Crystal record: Ca3AgGa2 (P4/mmm)

Ca3AgGa2 was derived from Ca3AgIn2 (P4/mmm) by replacing In by Ga.

Method
Structure relaxed by r2SCAN in our DFT code. Relaxed separately: PBEsol (our DFT code).

Computing times, on virtual CPUs of a shared AMD EPYC server
Method | k-points | One run
r2SCAN (our DFT code) | 9×9×3 | 27 s on 1 CPU
PBEsol (our DFT code) | 9×9×3 | 15 s on 1 CPU
LAK (VASP) | 9×9×3 | not given
HSEsol (our DFT code) | 7×7×3 | 51 s on 2 CPUs
HSE06 (our DFT code) | 7×7×3 | 50 s on 2 CPUs
One run is the wall time to compute the 6-atom cell from scratch, at fixed geometry with those k-points, plus any analysis of its bands, orbitals and charges, which differs between methods.

The plasma energy is the unscreened one, from the bands' slopes on the Fermi surface, which was sampled on a fine grid of its own, and not on the k-mesh. It is not the plasmon's energy, which is shifted by transitions between bands. Among metals that have been measured, Drude fits to optical data mostly come within 10% of such values for simple and noble metals. They are up to about 40% lower for transition metals and their compounds, and lower still for strongly correlated ones. The mean over directions is a root mean square. The resistivity is only the part that phonons cause in a perfect, ordered crystal, by the Boltzmann equation with harmonic phonons and no thermal expansion. In tests, half of 74 compounds measured 1.1 to 2 times r2SCAN's value, or 1.2 to 2.1 times PBEsol's, in part from their defects. A quarter measured more, carbides often several times as much, and a few about a third less than was computed. The mean over directions is the inverse of the mean conductivity, and is near a polycrystal's value.

Structure
The crystal is tetragonal (P4/mmm). Its primitive cell in JSON:
{"lattice_angstrom": [[3.6685, 0.0, 0.0], [0.0, 3.6685, 0.0], [0.0, 0.0, 10.9425]], "species": ["Ca", "Ca", "Ca", "Ag", "Ga", "Ga"], "fractional": [[0.0, 0.0, 0.0], [0.0, 0.0, 0.3291], [0.0, 0.0, 0.6709], [0.5, 0.5, 0.5], [0.5, 0.5, 0.1606], [0.5, 0.5, 0.8394]]}

Properties
Property | Method and value
Formation energy (eV/atom) | r2SCAN gives −0.415, PBEsol gives −0.401
Volume per atom (Å³) | r2SCAN gives 24.54, PBEsol gives 23.75
Resistivity from phonons at 300 K (mean over directions), in μΩ cm | PBEsol gives 29.7
Drude plasma energy (mean over directions), in eV | r2SCAN gives 5.71, PBEsol gives 5.52

It has no band gap in r2SCAN. It has none in HSEsol or HSE06 either. GAM in the program VASP disagrees on the formation energy, giving −0.261 eV/atom.

Stability
At 0 K, r2SCAN finds an imaginary vibration in a supercell of 192 atoms, which may only come from too few k-points, though PBEsol finds no imaginary vibration in a supercell of 192 atoms.